Computed properties of WTiSe4 (Pmma)

WTiSe4 was built from WMoSe4 (Pmma; itself made from MoSe2 by substitution) by replacing Mo by Ti.

The geometry is from r2SCAN+D3(BJ) (VASP, 450 eV cutoff) under symmetry constraints. Single-point runs followed with PBE+rVV10L (VASP). Values from PBE+D3(BJ) (GPAW) follow a separate relaxation.

Computing times, on virtual CPUs of a shared server
Method | k-points | One run
r2SCAN+D3(BJ) (VASP) | 3×10×6 | not given
r2SCAN+D3(BJ) (GPAW) | 3×10×6 | 6 min on 8 CPUs
PBE+D3(BJ) (GPAW) | 3×10×6 | 2.4 min on 6 CPUs
PBE+rVV10L (VASP) | 3×10×6 | not given
One run is the wall time to compute the 12-atom cell from scratch, at fixed geometry with those k-points, plus any analysis of its bands, orbitals and charges, which differs between methods.

The density of states is a broadened average over interpolated bands, and can be 20% or more from the value at the Fermi level itself.

The crystal is orthorhombic (Pmma). Its primitive cell in POSCAR format:
WTiSe4
1.0
12.8542 0 0
0 3.3548 0
0 0 5.9058
Se Ti W
8 2 2
Direct
0.8802 0 0.3342
0.3744 0.5 0.1676
0.6198 0 0.3342
0.1256 0.5 0.1676
0.8744 0.5 0.8324
0.3802 0 0.6658
0.6256 0.5 0.8324
0.1198 0 0.6658
0.75 0.5 0.1854
0.25 0.5 0.8146
0.25 0 0.3439
0.75 0 0.6561

Property | r2SCAN+D3(BJ) | PBE+D3(BJ) | PBE+rVV10L
Formation energy (eV/atom) | −0.825 | −0.723 | n/a
Volume per atom (Å³) | 21.22 | 20.30 | n/a
Density of states within 0.4 eV of E_F (states/eV per atom) | 0.43 | 0.55 | 0.54

It has no band gap in r2SCAN+D3(BJ), and the states at the Fermi level are mainly W d, Ti d and Se p. The tight-binding model GFN1-xTB disagrees on the density of states within 0.4 eV of E_F, giving 0.83 states/eV per atom.